ScIrGa5 (P4/mmm)

ScIrGa5 was built from ScRhGa5 (P4/mmm) by replacing Rh by Ir.

Structure relaxed by r2SCAN in our DFT code. Relaxed separately: the hybrid HSE06 (our DFT code), PBEsol (our DFT code) and the machine-learned potential PET-OMat-S.

Computing times, on virtual CPUs of a shared AMD EPYC server
Method | k-points | One run
r2SCAN (our DFT code) | 9×9×6 | 42 s on 1 CPU
r2SCAN (VASP) | 9×9×6 | not given
PBEsol (our DFT code) | 9×9×6 | 26 s on 1 CPU
r2SCAN (our DFT code, second run) | 9×9×6 | 28 s on 1 CPU
MS1 (VASP) | 9×9×6 | not given
HSE06 (our DFT code) | 7×7×5 | 34 s on 4 CPUs
HISS (our DFT code) | 7×7×5 | 36 s on 4 CPUs
PET-OMat-S | n/a | under 1 s on 1 CPU
One run is the wall time to compute the 7-atom cell from scratch, at fixed geometry with those k-points, plus any analysis of its bands, orbitals and charges, which differs between methods.

HSE06 tends to make a metal's bands too wide and its moments too large, so a GGA is often nearer to measurement. The density of states is a broadened average over interpolated bands, and can be 20% or more from the value at the Fermi level itself.

data_ScIrGa5
_symmetry_space_group_name_H-M 'P4/mmm'
_symmetry_Int_Tables_number 123
_cell_length_a 4.234
_cell_length_b 4.234
_cell_length_c 6.631
_cell_angle_alpha 90
_cell_angle_beta 90
_cell_angle_gamma 90
loop_
_atom_site_label
_atom_site_fract_x
_atom_site_fract_y
_atom_site_fract_z
Sc1 0 0 0
Ga1 0.5 0.5 0
Ga2 0 0.5 0.2943
Ir1 0 0 0.5

Property | r2SCAN | HSE06 | PBEsol | PET-OMat-S
Formation energy (eV/atom) | −0.558 | −0.601 | −0.539 | −0.497
Volume per atom (Å³) | 16.98 | 17.10 | 16.76 | 17.54
Bulk modulus (GPa) | n/a | 107 | 107 | 93
Density of states at E_F (states/eV per atom) | 0.28 | 0.25 | 0.31 | n/a
Shear modulus (GPa) | n/a | 51 | 41 | 40
Debye temperature from elasticity (K) | n/a | 323 | 290 | 290
Highest phonon at Γ (cm⁻¹) | 258 | 259 | 258 | 239

It has no band gap in r2SCAN. It has none in HSE06 or HISS either. Local-orbital BLYP in the program SIESTA disagrees on the volume per atom, giving 18.78 Å³.

At 0 K, r2SCAN finds no imaginary vibration at the zone centre.